Relaxed structures: Li2Pb2Se3

In Li2Pb2Se3, every Li atom was replaced by Na, K or Ag. Each began in the structure of Li2Pb2Se3, and the atoms and the lattice relaxed within its symmetry.

Li2Pb2Se3 (C2/m), relaxed in r2SCAN (our DFT code):
{"group": "C2/m", "cell": {"a": 13.58, "b": 4.35, "c": 6.939, "beta": 117.74}, "sites": [["Li", "4i", 0.1978, 0, 0.0678], ["Pb", "4i", 0.0928, 0.5, 0.3451], ["Se", "2a", 0, 0, 0], ["Se", "4i", 0.2145, 0, 0.7107]]}

Li2Pb2Se3 (C2/m), relaxed in BLYP (VASP):
{"group": "C2/m", "cell": {"a": 14.713, "b": 4.453, "c": 7.154, "beta": 118.95}, "sites": [["Li", "4i", 0.1888, 0, 0.3232], ["Pb", "4i", 0.1036, 0.5, 0.8594], ["Se", "2a", 0, 0, 0], ["Se", "4i", 0.2201, 0, 0.719]]}

Li2Pb2Se3 (C2/m), relaxed in r2SCAN+SOC (our DFT code):
{"group": "C2/m", "cell": {"a": 13.559, "b": 4.357, "c": 6.923, "beta": 117.48}, "sites": [["Li", "4i", 0.1982, 0, 0.0689], ["Pb", "4i", 0.0925, 0.5, 0.3439], ["Se", "2a", 0, 0, 0], ["Se", "4i", 0.2155, 0, 0.7112]]}

Na2Pb2Se3 (C2/m), relaxed in PBEsol (our DFT code):
{"group": "C2/m", "cell": {"a": 14.433, "b": 4.401, "c": 7.491, "beta": 109.39}, "sites": [["Na", "4i", 0.1631, 0, 0.3386], ["Pb", "4i", 0.1214, 0.5, 0.8974], ["Se", "2a", 0, 0, 0], ["Se", "4i", 0.2288, 0, 0.7491]]}

Na2Pb2Se3 (C2/m), relaxed in BLYP (SIESTA):
{"group": "C2/m", "cell": {"a": 15.092, "b": 4.582, "c": 7.702, "beta": 111.22}, "sites": [["Na", "4i", 0.1695, 0, 0.3329], ["Pb", "4i", 0.1199, 0.5, 0.8956], ["Se", "2a", 0, 0, 0], ["Se", "4i", 0.225, 0, 0.7434]]}

K2Pb2Se3 (C2/m), relaxed in PBEsol (our DFT code):
{"group": "C2/m", "cell": {"a": 14.55, "b": 4.442, "c": 8.108, "beta": 103.83}, "sites": [["K", "4i", 0.1412, 0, 0.3585], ["Pb", "4i", 0.1309, 0.5, 0.9231], ["Se", "2a", 0, 0, 0], ["Se", "4i", 0.2331, 0, 0.7648]]}

K2Pb2Se3 (C2/m), relaxed in TM (VASP):
{"group": "C2/m", "cell": {"a": 14.493, "b": 4.47, "c": 8.118, "beta": 103.71}, "sites": [["K", "4i", 0.1378, 0, 0.3622], ["Pb", "4i", 0.1305, 0.5, 0.9202], ["Se", "2a", 0, 0, 0], ["Se", "4i", 0.2368, 0, 0.7651]]}

K2Pb2Se3 (C2/m), relaxed in BLYP (SIESTA):
{"group": "C2/m", "cell": {"a": 15.256, "b": 4.646, "c": 8.342, "beta": 104.26}, "sites": [["K", "4i", 0.1459, 0, 0.3533], ["Pb", "4i", 0.1311, 0.5, 0.9233], ["Se", "2a", 0, 0, 0], ["Se", "4i", 0.2309, 0, 0.7624]]}

Ag2Pb2Se3 (C2/m), relaxed in PBEsol (our DFT code):
{"group": "C2/m", "cell": {"a": 12.378, "b": 4.449, "c": 7.16, "beta": 118.48}, "sites": [["Ag", "4i", 0.2393, 0, 0.1033], ["Pb", "4i", 0.0737, 0.5, 0.3225], ["Se", "2a", 0, 0, 0], ["Se", "4i", 0.1921, 0, 0.6697]]}

Ag2Pb2Se3 (C2/m), relaxed in BLYP (VASP) (doubtful: it relaxed to a cell whose proportions differ from the given one's by over 8%):
{"group": "C2/m", "cell": {"a": 14.863, "b": 4.554, "c": 7.552, "beta": 120.33}, "sites": [["Ag", "4i", 0.2005, 0, 0.0471], ["Pb", "4i", 0.1022, 0.5, 0.3324], ["Se", "2a", 0, 0, 0], ["Se", "4i", 0.2072, 0, 0.6838]]}

Ag2Pb2Se3 (C2/m), relaxed in r2SCAN+SOC (our DFT code):
{"group": "C2/m", "cell": {"a": 13.368, "b": 4.478, "c": 7.212, "beta": 118.65}, "sites": [["Ag", "4i", 0.2182, 0, 0.0759], ["Pb", "4i", 0.0865, 0.5, 0.3301], ["Se", "2a", 0, 0, 0], ["Se", "4i", 0.2042, 0, 0.678]]}

Ag2Pb2Se3 (C2/m), relaxed in TM (VASP) (doubtful: it relaxed to a cell whose proportions differ from the given one's by over 8%):
{"group": "C2/m", "cell": {"a": 12.119, "b": 4.496, "c": 7.161, "beta": 118.01}, "sites": [["Ag", "4i", 0.2483, 0, 0.111], ["Pb", "4i", 0.0697, 0.5, 0.3181], ["Se", "2a", 0, 0, 0], ["Se", "4i", 0.1874, 0, 0.6652]]}
